Computed properties of CaAuAg3 (I4mm)

CaAuAg3 was modelled from CaAuZn3 (I4mm) by replacing Zn by Cd, then replacing Cd by Ag.

Method
r2SCAN: meta-GGA DFT (our DFT code), gave the structure
HSE12+SOC: hybrid DFT (our DFT code), relaxed for itself
PBEsol: plane-wave DFT (our DFT code), relaxed for itself
MACE-MPA-0: machine-learned potential, relaxed for itself

Computing times, on virtual CPUs of a shared AMD EPYC server
Method | k-points | One run
r2SCAN (our DFT code) | 10×10×10 | 1.8 min on 1 CPU
PBEsol (our DFT code) | 10×10×10 | 51 s on 1 CPU
LAK (VASP) | 10×10×10 | not given
HSE12+SOC (our DFT code) | 8×8×8 | 4.4 min on 16 CPUs
MACE-MPA-0 | n/a | under 1 s on 1 CPU
One run is the wall time to compute the 5-atom cell from scratch, at fixed geometry with those k-points, plus any analysis of its bands, orbitals and charges, which differs between methods.

r2SCAN: This metal's shear constants change too much with the k-mesh or smearing to give. HSE12+SOC tends to make a metal's bands too wide and its moments too large, so a GGA is often nearer to measurement. HSE12 is a refit of the screened hybrid HSE06, with more exact exchange. The density of states is a broadened average over interpolated bands, and can be 20% or more from the value at the Fermi level itself.

Structure
The crystal is tetragonal (I4mm). Its primitive cell in JSON:
{"lattice_angstrom": [[0.0, -4.0377, 0.0], [-4.0377, 0.0, 0.0], [2.0188, -2.0188, -6.5872]], "species": ["Ca", "Ag", "Ag", "Ag", "Au"], "fractional": [[0.9899, 0.0101, 0.0203], [0.6065, 0.3935, 0.7869], [0.7528, 0.7472, 0.4944], [0.2528, 0.2472, 0.4944], [0.4027, 0.5973, 0.1947]]}

Properties
Property | r2SCAN | HSE12+SOC | PBEsol | MACE-MPA-0
Formation energy (eV/atom) | −0.270 | n/a | −0.229 | −0.270
Volume per atom (Å³) | 21.48 | 21.99 | 20.77 | 22.43
Bulk modulus (GPa) | 71 | n/a | 77 | 57
Density of states at E_F (states/eV per atom) | 0.38 | 0.30 | 0.39 | n/a
Highest phonon at Γ (cm⁻¹) | n/a | n/a | 180 | 152

It has no band gap in r2SCAN. It has none in HSE12+SOC either.

Stability
At 0 K, MACE-MPA-0 finds a vibration that is very soft or unstable.